Relaxed structures: TiTaGe2Si2

In TiTaGe2Si2, a fraction x of the Ta atoms was replaced by V. Every composition used one cell of 12 atoms with 2 of these sites, and the atoms and the lattice relaxed.

Ti2TaVGe4Si4 (C222), relaxed in PBEsol (VASP):
{"group": "C222", "cell": {"a": 8.328, "b": 8.591, "c": 4.831}, "sites": [["Ge", "4e", 0.1611, 0, 0], ["Ge", "4f", 0.1677, 0.5, 0.5], ["Si", "8l", 0.0898, 0.246, 0.7425], ["Ta", "2b", 0, 0.5, 0], ["Ti", "4k", 0.25, 0.25, 0.2459], ["V", "2d", 0, 0, 0.5]]}

Ti2TaVGe4Si4 (C222), relaxed in PBE (CP2K):
{"group": "C222", "cell": {"a": 8.444, "b": 8.674, "c": 4.889}, "sites": [["Ge", "4e", 0.1616, 0, 0], ["Ge", "4f", 0.1673, 0.5, 0.5], ["Si", "8l", 0.0895, 0.2462, 0.7428], ["Ta", "2b", 0, 0.5, 0], ["Ti", "4k", 0.25, 0.25, 0.2461], ["V", "2d", 0, 0, 0.5]]}
